Relaxed structures: ScHfTi2N4

In ScHfTi2N4, every N atom was replaced by C or O. Each began in the structure of ScHfTi2N4, and the atoms and the lattice relaxed within its symmetry.

ScHfTi2N4 (P2/m), relaxed in MS0 (VASP):
{"group": "P2/m", "cell": {"a": 5.349, "b": 3.096, "c": 5.36, "beta": 109.45}, "sites": [["Hf", "1f", 0, 0.5, 0.5], ["N", "2m", 0.2587, 0, 0.7512], ["N", "2n", 0.2609, 0.5, 0.2557], ["Sc", "1a", 0, 0, 0], ["Ti", "1e", 0.5, 0.5, 0], ["Ti", "1g", 0.5, 0, 0.5]]}

ScHfTi2C4 (P2/m), relaxed in PBEsol (our DFT code):
{"group": "P2/m", "cell": {"a": 5.449, "b": 3.145, "c": 5.459, "beta": 109.45}, "sites": [["C", "2m", 0.2464, 0, 0.7355], ["C", "2n", 0.2574, 0.5, 0.2666], ["Hf", "1e", 0.5, 0.5, 0], ["Sc", "1a", 0, 0, 0], ["Ti", "1f", 0, 0.5, 0.5], ["Ti", "1g", 0.5, 0, 0.5]]}

ScHfTi2C4 (P2/m), relaxed in MS0 (VASP):
{"group": "P2/m", "cell": {"a": 5.5, "b": 3.176, "c": 5.507, "beta": 109.48}, "sites": [["C", "2m", 0.2478, 0, 0.7364], ["C", "2n", 0.2586, 0.5, 0.2665], ["Hf", "1e", 0.5, 0.5, 0], ["Sc", "1a", 0, 0, 0], ["Ti", "1f", 0, 0.5, 0.5], ["Ti", "1g", 0.5, 0, 0.5]]}

ScHfTi2O4 (P2/m), unstable to distortion according to a learned potential, relaxed in PBEsol (our DFT code):
{"group": "P2/m", "cell": {"a": 5.204, "b": 3.08, "c": 5.427, "beta": 109.65}, "sites": [["Hf", "1f", 0, 0.5, 0.5], ["O", "2m", 0.2619, 0, 0.7615], ["O", "2n", 0.2557, 0.5, 0.2448], ["Sc", "1a", 0, 0, 0], ["Ti", "1e", 0.5, 0.5, 0], ["Ti", "1g", 0.5, 0, 0.5]]}

ScHfTi2O4 (P2/m), unstable to distortion according to a learned potential, relaxed in MS0 (VASP):
{"group": "P2/m", "cell": {"a": 5.146, "b": 3.006, "c": 5.751, "beta": 107.82}, "sites": [["Hf", "1f", 0, 0.5, 0.5], ["O", "2m", 0.2577, 0, 0.7646], ["O", "2n", 0.2468, 0.5, 0.2369], ["Sc", "1a", 0, 0, 0], ["Ti", "1e", 0.5, 0.5, 0], ["Ti", "1g", 0.5, 0, 0.5]]}

ScHfTi2O4 (P2/m), held on the lattice of ScHfTi2N4, relaxed in r2SCAN (our DFT code):
{"group": "P2/m", "cell": {"a": 5.346, "b": 3.096, "c": 5.356, "beta": 109.44}, "sites": [["Hf", "1f", 0, 0.5, 0.5], ["O", "2m", 0.2608, 0, 0.7621], ["O", "2n", 0.253, 0.5, 0.2434], ["Sc", "1a", 0, 0, 0], ["Ti", "1e", 0.5, 0.5, 0], ["Ti", "1g", 0.5, 0, 0.5]]}

ScHfTi2O4 (P2/m), held on the lattice of ScHfTi2N4, relaxed in PBEsol (our DFT code):
{"group": "P2/m", "cell": {"a": 5.312, "b": 3.074, "c": 5.319, "beta": 109.42}, "sites": [["Hf", "1f", 0, 0.5, 0.5], ["O", "2m", 0.2623, 0, 0.7605], ["O", "2n", 0.2565, 0.5, 0.2463], ["Sc", "1a", 0, 0, 0], ["Ti", "1e", 0.5, 0.5, 0], ["Ti", "1g", 0.5, 0, 0.5]]}

ScHfTi2O4 (P2/m), held on the lattice of ScHfTi2N4, relaxed in MS0 (VASP):
{"group": "P2/m", "cell": {"a": 5.349, "b": 3.097, "c": 5.36, "beta": 109.45}, "sites": [["Hf", "1f", 0, 0.5, 0.5], ["O", "2m", 0.2562, 0, 0.7596], ["O", "2n", 0.249, 0.5, 0.2428], ["Sc", "1a", 0, 0, 0], ["Ti", "1e", 0.5, 0.5, 0], ["Ti", "1g", 0.5, 0, 0.5]]}
